Relaxed structures: LiCaLaHf3O9

In LiCaLaHf3O9, every Ca atom was replaced by Ba or Pb. Each began in the structure of LiCaLaHf3O9, and the atoms and the lattice relaxed within its symmetry.

LiCaLaHf3O9 (P3m1), unstable to distortion according to a learned potential, relaxed in PBE (VASP):
{"group": "P3m1", "cell": {"a": 5.776, "c": 7.284}, "sites": [["Ca", "1a", 0, 0, 0.2684], ["Hf", "1a", 0, 0, 0.8409], ["Hf", "1b", "1/3", "2/3", 0.4954], ["Hf", "1c", "2/3", "1/3", 0.1597], ["La", "1c", "2/3", "1/3", 0.6265], ["Li", "1b", "1/3", "2/3", 0.8684], ["O", "3d", 0.1727, 0.3455, 0.6875], ["O", "3d", 0.3202, 0.1601, 0.0248], ["O", "3d", 0.512, 0.024, 0.368]]}

LiBaLaHf3O9 (P3m1), unstable to distortion according to a learned potential, relaxed in PBE (VASP):
{"group": "P3m1", "cell": {"a": 5.838, "c": 7.243}, "sites": [["Ba", "1a", 0, 0, 0.3247], ["Hf", "1a", 0, 0, 0.8465], ["Hf", "1b", "1/3", "2/3", 0.4953], ["Hf", "1c", "2/3", "1/3", 0.1557], ["La", "1c", "2/3", "1/3", 0.6363], ["Li", "1b", "1/3", "2/3", 0.8686], ["O", "3d", 0.1709, 0.3417, 0.681], ["O", "3d", 0.3318, 0.1659, 0.0099], ["O", "3d", 0.512, 0.0241, 0.3668]]}

LiPbLaHf3O9 (P3m1), unstable to distortion according to a learned potential, relaxed in PBE (VASP):
{"group": "P3m1", "cell": {"a": 5.81, "c": 7.299}, "sites": [["Hf", "1a", 0, 0, 0.8364], ["Hf", "1b", "1/3", "2/3", 0.496], ["Hf", "1c", "2/3", "1/3", 0.1609], ["La", "1c", "2/3", "1/3", 0.6256], ["Li", "1b", "1/3", "2/3", 0.8678], ["O", "3d", 0.1737, 0.3475, 0.6894], ["O", "3d", 0.3244, 0.1622, 0.0204], ["O", "3d", 0.5121, 0.0242, 0.369], ["Pb", "1a", 0, 0, 0.2769]]}
